Relaxed structures: Al2In2PAs2Sb

The amount of Se in Al2In2PAs2Sb was varied, by putting it in place of one As atom in cells of 32 and 16 atoms. In each cell the atoms and the lattice relaxed.

Se substituting for As in Al2In2PAs2Sb (Pmm2), 12.5% Se, relaxed in PBE (VASP):
32
Lattice="-8.53 0.0006 -6.0423 8.53 0.0006 -6.0423 0 -8.5186 6.0432" pbc="T T T"
Al 2.133 -0.051 -9.196
Al -2.134 -0.005 -9.245
P -0.001 -4.239 -7.701
Sb -4.276 -0.03 -7.676
In -0.102 -6.236 -6.081
In -4.261 -2.301 -6.003
In -0.006 -2.283 -6.014
In 4.271 -2.283 -6.014
As -2.143 -6.294 -4.379
Se 2.133 -6.293 -4.389
As -6.398 -2.227 -4.403
As -2.13 -2.218 -4.401
As 2.133 -2.225 -4.414
As 6.395 -2.218 -4.401
Al -2.131 -0.006 -3.203
Al 2.133 0 -3.22
Al -6.398 -4.26 -2.903
Al -2.126 -4.243 -2.903
Al 2.133 -4.201 -2.863
Al 6.391 -4.243 -2.903
P -4.264 -4.24 -1.659
Sb -0.012 -8.507 -1.616
Sb 4.277 -8.507 -1.616
P 0.003 -4.263 -1.65
P 4.262 -4.263 -1.65
Sb 0.011 -0.031 -1.634
In -4.163 -6.237 -0.039
In 0.009 -6.222 0.038
In 4.256 -6.222 0.038
In -0.004 -2.301 0.039
As 2.133 -6.294 1.649
As -2.122 -6.294 1.663

Se substituting for As in Al2In2PAs2Sb (Pmm2), 25% Se, relaxed in PBE (VASP):
16
Lattice="-4.2588 -0.0006 -6.0383 4.2588 -0.0006 -6.0383 0 -8.6081 -0.0008" pbc="T T T"
In -0.018 -2.319 -12.049
Al -2.129 -4.283 -8.935
Al 2.129 -4.239 -8.913
P 0.001 -4.294 -7.688
Sb -0.012 -0.018 -7.662
In 0.1 -6.301 -6.071
In 4.159 -6.301 -6.071
In 0.018 -2.319 -6.01
Se -2.129 -6.347 -4.367
As -2.129 -2.252 -4.412
As 2.129 -2.248 -4.383
As 2.129 -6.359 -4.342
Al -2.129 -0.051 -3.185
Al 2.129 -0.014 -3.22
P -0.001 -4.293 -1.649
Sb 0.012 -0.018 -1.624
